Relaxed structures: AgGaS2

In AgGaS2, every Ga atom was replaced by Al or In. Each began in the structure of AgGaS2, and the atoms and the lattice relaxed within its symmetry.

AgInS2 (I-42d), held on the lattice of AgGaS2, relaxed in r2SCAN (VASP):
{"group": "I-42d", "cell": {"a": 5.749, "c": 10.402}, "sites": [["Ag", "4a", 0, 0, 0], ["In", "4b", 0, 0, 0.5], ["S", "8d", 0.2453, 0.25, 0.625]]}

AgInS2 (I-42d), held on the lattice of AgGaS2, relaxed in PBE (VASP):
{"group": "I-42d", "cell": {"a": 5.772, "c": 10.615}, "sites": [["Ag", "4a", 0, 0, 0], ["In", "4b", 0, 0, 0.5], ["S", "8d", 0.2467, 0.25, 0.625]]}
